Monoclinic TaMnCrS6 from first principles

This crystal was modelled from TaMn2S6 (C2/m) by replacing 50% of the Mn by Cr in an ordered pattern.

How was it computed?
We optimised the atoms and lattice with plane-wave r2SCAN+rVV10 in our DFT code, keeping the symmetry. We then ran the hybrid HSE06 (our DFT code) on the result. For comparison we relaxed it with rVV10 (our DFT code).

Computing times, on virtual CPUs of a shared Intel Xeon server
Method | k-points | One run
r2SCAN+rVV10 (our DFT code) | 9×4×9 | 4.9 min on 2 CPUs
rVV10 (our DFT code) | 9×4×9 | 2.9 min on 2 CPUs
r2SCAN-L (VASP) | 9×4×9 | not given
r2SCAN (our DFT code) | 9×4×9 | 3.3 min on 1 CPU
HSE06 (our DFT code) | 9×4×9 | 2.4 min on 12 CPUs
HSE12 (our DFT code) | 5×2×5 | 2.4 min on 2 CPUs
PBEsol+DMFT (w2dynamics) | 10×10×4 | not given
One run is the wall time to compute the 9-atom cell from scratch, at fixed geometry with those k-points, plus any analysis of its bands, orbitals and charges, which differs between methods. DMFT's k-points and times are for primitive cells, which can have fewer atoms, and one run covers its bands and all the iterations of its loop.

The formation energy's elemental references include antiferromagnetic fcc Mn and the S8 molecule. Bulk TaMnCrS6 was computed with parallel spins. At its relaxed geometry under rVV10, the lower of two antiparallel starts ends within 15 meV per magnetic atom, so the true order is left open.

What does the calculation predict?
Band gap (eV): r2SCAN+rVV10 gives 0.12, HSE06 gives 0.38, rVV10 gives 0.00
Formation energy (eV/atom): r2SCAN+rVV10 gives −1.063, rVV10 gives −0.881
Spin moment per atom (μB): r2SCAN+rVV10 gives 0.67, HSE06 gives 0.67, rVV10 gives 0.65
Volume per atom (Å³): r2SCAN+rVV10 gives 19.06, rVV10 gives 19.19

The r2SCAN+rVV10 gap is so narrow that the bands may be crossed or inverted. Dynamical mean-field theory (PBEsol+DMFT in w2dynamics; U = 4.5 eV and J = 0.7 eV on Cr d; U = 6 eV and J = 0.76 eV on Mn d; a static U of 3 eV on S p) describes the paramagnet at 600 K. Such results depend on U and J, and a gap is typically 0.6 eV off. The paramagnet is an insulator, whose states are 23% Cr and Mn d just below the gap and 59% just above. It has a gap of about 0.3 eV and unscreened d moments of up to 3.0 μB.

What is known of its stability?
At 0 K, r2SCAN+rVV10 finds it unstable, with imaginary vibration at the zone centre (down to 78i cm⁻¹).

Where are the atoms?
data_TaMnCrS6
_symmetry_space_group_name_H-M 'Cm'
_symmetry_Int_Tables_number 8
_cell_length_a 12.952
_cell_length_b 3.415
_cell_length_c 8.098
_cell_angle_alpha 90
_cell_angle_beta 106.67
_cell_angle_gamma 90
loop_
_atom_site_label
_atom_site_fract_x
_atom_site_fract_y
_atom_site_fract_z
S1 0.8506 0 0.4773
S2 0.1478 0 0.5233
S3 0.8097 0 0.8516
S4 0.1959 0 0.136
S5 0.5215 0 0.8005
S6 0.4706 0 0.202
Cr1 0.6644 0 0.3327
Mn1 0.3303 0 0.6634
Ta1 0.0092 0 0.0132